Crystal record: Hg6S2Te3Se (P1)

Hg6S2Te3Se was built from Hg3SSe2 (Cc) by replacing 75% of the Se by Te in an ordered pattern.

The DFT code relaxed the cell in r2SCAN, with the DFT code's soft PAW datasets, plane waves to 500 eV, Gaussian smearing of 0.02 eV. A copy was also relaxed with PBEsol and the machine-learned potential PET-MAD-S 1.6.

Computing times, on virtual CPUs of a shared AMD EPYC server
Method | k-points | One run
r2SCAN | 4×4×4 | 3.2 min on 2 CPUs
PBEsol | 4×4×4 | 2.5 min on 1 CPU
r2SCAN+D3(BJ)-ATM | 4×4×4 | 61 s on 2 CPUs
HSE06 | 2×2×2 | 95 s on 1 CPU
PET-MAD-S 1.6 | n/a | under 1 s on 1 CPU
One run is the wall time to compute the 12-atom cell from scratch, at fixed geometry with those k-points, plus any analysis of its bands, orbitals and charges, which differs between methods. Semilocal runs correct the energies, forces and stresses of HSE06 for a coarse k-mesh, and a single run's time leaves them out.

The formation energy's elemental references include the S8 molecule.

The crystal is triclinic (P1). Its primitive cell in fractional coordinates:
a, b, c = 7.707, 7.707, 7.691 Å; α, β, γ = 99.54°, 99.5°, 120.09°
S 0.1984 0.0449 0.8687
S 0.0375 0.1987 0.3656
Te 0.5318 0.7016 0.8651
Te 0.7089 0.5321 0.3666
Te 0.3634 0.8742 0.3666
Se 0.8767 0.3653 0.8684
Hg 0.9273 0.0855 0.0065
Hg 0.0792 0.9376 0.5133
Hg 0.7703 0.2397 0.4991
Hg 0.2246 0.7573 0.9775
Hg 0.5715 0.387 0.9766
Hg 0.3886 0.5544 0.475

Property | Method and value
Formation energy (eV/atom) | r2SCAN gives −0.204, PBEsol gives −0.162, PET-MAD-S 1.6 gives −0.210
Volume per atom (Å³) | r2SCAN gives 31.08, PBEsol gives 30.23, PET-MAD-S 1.6 gives 31.16
Bulk modulus (GPa) | PBEsol gives 48, PET-MAD-S 1.6 gives 44
Shear modulus (GPa) | PBEsol gives 14, PET-MAD-S 1.6 gives 14

It has no band gap in r2SCAN.

At 0 K, r2SCAN finds no imaginary vibration at the zone centre. Its r2SCAN energy of mixing from Hg3SSe2 and Hg3STe2 in the Cc structure is +3 meV/atom.